Relaxed structures: In5AlN3As3

A uniaxial stress strained In5AlN3As3 along [010]. Positive strain is tensile. Indices refer to the conventional cell of the ordered crystal (Cm). The atoms and the rest of the lattice relaxed, so that the only stress is the imposed one.

In5AlN3As3 (Cm), +0.75% uniaxial strain along [010], relaxed in PBE (VASP):
{"group": "Cm", "cell": {"a": 14.724, "b": 3.943, "c": 8.874, "beta": 104.78}, "sites": [["Al", "2a", 0.363, 0, 0.2517], ["As", "2a", 0.0993, 0.5, 0.067], ["As", "2a", 0.1582, 0.5, 0.6645], ["As", "2a", 0.4629, 0.5, 0.3416], ["In", "2a", 0.0382, 0, 0.647], ["In", "2a", 0.1268, 0, 0.2629], ["In", "2a", 0.2487, 0.5, 0.9586], ["In", "2a", 0.3008, 0.5, 0.5215], ["In", "2a", 0.4254, 0, 0.8832], ["N", "2a", 0.2778, 0, 0.3851], ["N", "2a", 0.3244, 0, 0.0306], ["N", "2a", 0.4144, 0.5, 0.7463]]}

In5AlN3As3 (Cm), +1.5% uniaxial strain along [010], relaxed in PBE (VASP):
{"group": "Cm", "cell": {"a": 14.702, "b": 3.973, "c": 8.848, "beta": 104.82}, "sites": [["Al", "2a", 0.3628, 0, 0.2517], ["As", "2a", 0.0999, 0.5, 0.0682], ["As", "2a", 0.1576, 0.5, 0.6636], ["As", "2a", 0.4621, 0.5, 0.3405], ["In", "2a", 0.0384, 0, 0.647], ["In", "2a", 0.1268, 0, 0.2629], ["In", "2a", 0.2492, 0.5, 0.9583], ["In", "2a", 0.3009, 0.5, 0.5214], ["In", "2a", 0.4257, 0, 0.8834], ["N", "2a", 0.2779, 0, 0.386], ["N", "2a", 0.3241, 0, 0.0299], ["N", "2a", 0.4147, 0.5, 0.7471]]}

In5AlN3As3 (Cm), +2.25% uniaxial strain along [010], relaxed in PBE (VASP):
{"group": "Cm", "cell": {"a": 14.681, "b": 4.002, "c": 8.823, "beta": 104.86}, "sites": [["Al", "2a", 0.3625, 0, 0.2516], ["As", "2a", 0.1004, 0.5, 0.0694], ["As", "2a", 0.1569, 0.5, 0.6627], ["As", "2a", 0.4613, 0.5, 0.3394], ["In", "2a", 0.0386, 0, 0.647], ["In", "2a", 0.1269, 0, 0.2629], ["In", "2a", 0.2496, 0.5, 0.958], ["In", "2a", 0.301, 0.5, 0.5214], ["In", "2a", 0.426, 0, 0.8836], ["N", "2a", 0.2781, 0, 0.387], ["N", "2a", 0.3238, 0, 0.0292], ["N", "2a", 0.4149, 0.5, 0.7479]]}

In5AlN3As3 (Cm), +2.25% uniaxial strain along [010], other dimensions held, relaxed in PBE (VASP):
{"group": "Cm", "cell": {"a": 14.747, "b": 4.002, "c": 8.9, "beta": 104.74}, "sites": [["Al", "2a", 0.3627, 0, 0.2517], ["As", "2a", 0.0999, 0.5, 0.0689], ["As", "2a", 0.1576, 0.5, 0.6651], ["As", "2a", 0.4618, 0.5, 0.3403], ["In", "2a", 0.0383, 0, 0.6459], ["In", "2a", 0.127, 0, 0.2619], ["In", "2a", 0.2494, 0.5, 0.9591], ["In", "2a", 0.3007, 0.5, 0.5215], ["In", "2a", 0.4257, 0, 0.8831], ["N", "2a", 0.2778, 0, 0.3857], ["N", "2a", 0.3244, 0, 0.0304], ["N", "2a", 0.4148, 0.5, 0.7465]]}
